Relaxed structures: MnN4H8Cl2

One point defect at a time was put into MnN4H8Cl2: H vacancy (site 1 of 2); Cl vacancy; H interstitial. The perfect cell has 45 atoms. Its lattice was held, and the atoms relaxed.

MnN4H8Cl2 (C2/m), spin-polarized, relaxed in HSE06:
{"group": "C2/m", "cell": {"a": 9.103, "b": 8.293, "c": 4.307, "beta": 103.87}, "sites": [["Cl", "4i", 0.2205, 0.5, 0.0079], ["H", "8j", 0.054, 0.3033, 0.2983], ["H", "8j", 0.1547, 0.1661, 0.5329], ["Mn", "2a", 0, 0, 0], ["N", "8j", 0.05, 0.1918, 0.395]]}

MnN4H8Cl2 (C2/m), spin-polarized, relaxed in PBEsol:
{"group": "C2/m", "cell": {"a": 8.87, "b": 8.026, "c": 4.221, "beta": 105.02}, "sites": [["Cl", "4i", 0.2137, 0.5, 0.0031], ["H", "8j", 0.0574, 0.3113, 0.2956], ["H", "8j", 0.161, 0.1662, 0.5461], ["Mn", "2a", 0, 0, 0], ["N", "8j", 0.0522, 0.1945, 0.3957]]}

MnN4H8Cl2 (C2/m), spin-polarized, relaxed in r2SCAN:
{"group": "C2/m", "cell": {"a": 9.015, "b": 8.09, "c": 4.28, "beta": 106.67}, "sites": [["Cl", "4i", 0.2137, 0.5, 0.9775], ["H", "8j", 0.0523, 0.3109, 0.2996], ["H", "8j", 0.1586, 0.1727, 0.5492], ["Mn", "2a", 0, 0, 0], ["N", "8j", 0.0509, 0.1959, 0.3971]]}

A neutral Cl vacancy in MnN4H8Cl2 (C2/m), 45-atom cell, spin-polarized, relaxed in HSE06:
44
Lattice="5.6425 4.1466 -4.102 5.6425 -4.1466 -4.102 -8.01 0 -4.2964" pbc="T T T"
H 1.356 -1.453 -10.566
H 1.356 1.453 -10.566
N 2.186 -1.605 -9.997
N 2.186 1.605 -9.997
Cl -0.371 0 -8.343
Mn 2.168 0 -8.349
Cl 4.71 0 -8.332
Cl 8.616 0 -8.196
Mn 11.14 0 -8.244
H -2.148 -1.674 -7.18
H -2.148 1.674 -7.18
H 2.386 -2.503 -7.054
H 2.386 2.503 -7.054
H 6.951 -1.66 -6.966
H 6.951 1.66 -6.966
N -2.337 -2.595 -6.787
N -2.337 2.595 -6.787
N 2.208 -1.576 -6.671
N 2.208 1.576 -6.671
H 4.793 -2.715 -6.387
H 0.259 -1.411 -6.402
H 0.259 1.411 -6.402
H 4.793 2.715 -6.387
H -1.534 -2.862 -6.221
H -1.534 2.862 -6.221
H 3.001 -1.326 -6.082
H 3.001 1.326 -6.082
N 5.582 -2.552 -5.766
N 1.067 -1.597 -5.811
N 1.067 1.597 -5.811
N 5.582 2.552 -5.766
H -3.527 -1.613 -5.48
H -3.527 1.613 -5.48
H 0.951 -2.52 -5.395
H 5.469 -1.628 -5.352
H 5.469 1.628 -5.352
H 0.951 2.52 -5.395
Cl -1.506 0 -4.191
Mn 1.064 0 -4.165
Cl 3.623 0 -4.152
N 1.106 -1.559 -2.491
N 1.106 1.559 -2.491
H 1.876 -1.291 -1.874
H 1.876 1.291 -1.874

A neutral Cl vacancy in MnN4H8Cl2 (C2/m), 45-atom cell, spin-polarized, relaxed in PBEsol:
44
Lattice="5.5427 4.0132 -4.0575 5.5427 -4.0132 -4.0575 -7.7625 0 -4.1028" pbc="T T T"
H 1.397 -1.474 -10.352
H 1.397 1.474 -10.352
N 2.24 -1.586 -9.767
N 2.24 1.586 -9.767
Cl -0.348 0 -8.161
Mn 2.194 0 -8.173
Cl 4.722 0 -8.16
Mn 10.822 0 -8.164
Cl 8.365 0 -8.083
H -1.964 -1.573 -7.004
H -1.964 1.573 -7.004
H 2.439 -2.479 -6.899
H 6.915 -1.574 -6.856
H 6.915 1.574 -6.856
H 2.439 2.479 -6.899
N -2.18 -2.506 -6.612
N -2.18 2.506 -6.612
N 2.23 -1.537 -6.523
N 2.23 1.537 -6.523
H 4.704 -2.577 -6.336
H 0.262 -1.367 -6.304
H 0.262 1.367 -6.304
H 4.704 2.577 -6.336
H -1.38 -2.805 -6.029
H -1.38 2.805 -6.029
H 3.011 -1.262 -5.902
H 3.011 1.262 -5.902
N 5.486 -2.448 -5.674
N 1.065 -1.565 -5.685
N 1.065 1.565 -5.685
N 5.486 2.448 -5.674
H 0.939 -2.501 -5.26
H -3.331 -1.488 -5.273
H -3.331 1.488 -5.273
H 0.939 2.501 -5.26
H 5.392 -1.51 -5.247
H 5.392 1.51 -5.247
Cl -1.518 0 -4.085
Mn 1.06 0 -4.076
Cl 3.618 0 -4.056
N 1.132 -1.502 -2.423
N 1.132 1.502 -2.423
H 1.888 -1.211 -1.774
H 1.888 1.211 -1.774

A neutral Cl vacancy in MnN4H8Cl2 (C2/m), 45-atom cell, spin-polarized, relaxed in r2SCAN:
44
Lattice="5.6911 4.0448 -4.1612 5.6911 -4.0448 -4.1612 -7.831 0 -4.0172" pbc="T T T"
H 1.579 -1.456 -10.477
H 1.579 1.456 -10.477
N 2.387 -1.59 -9.87
N 2.387 1.59 -9.87
Cl 8.711 0 -8.381
Mn 11.238 0 -8.36
Cl -0.204 0 -8.294
Mn 2.34 0 -8.247
Cl 4.885 0 -8.161
H 2.533 -2.501 -6.965
H -1.979 -1.568 -6.969
H 7.079 -1.574 -6.975
H -1.979 1.568 -6.969
H 7.079 1.574 -6.975
H 2.533 2.501 -6.965
N -2.15 -2.498 -6.585
N 2.353 -1.567 -6.592
N 2.353 1.567 -6.592
N -2.15 2.498 -6.585
H 4.906 -2.569 -6.439
H 0.391 -1.443 -6.358
H 0.391 1.443 -6.358
H 4.906 2.569 -6.439
H -1.363 -2.737 -5.982
H 3.131 -1.331 -5.974
H 3.131 1.331 -5.974
H -1.363 2.737 -5.982
N 5.683 -2.455 -5.791
N 5.683 2.455 -5.791
N 1.186 -1.595 -5.74
N 1.186 1.595 -5.74
H 5.604 -1.528 -5.372
H 5.604 1.528 -5.372
H 1.093 -2.52 -5.316
H -3.375 -1.521 -5.298
H -3.375 1.521 -5.298
H 1.093 2.52 -5.316
Cl -1.412 0 -4.188
Mn 1.145 0 -4.119
Cl 3.712 0 -4.047
N 1.18 -1.538 -2.453
N 1.18 1.538 -2.453
H 1.932 -1.271 -1.809
H 1.932 1.271 -1.809
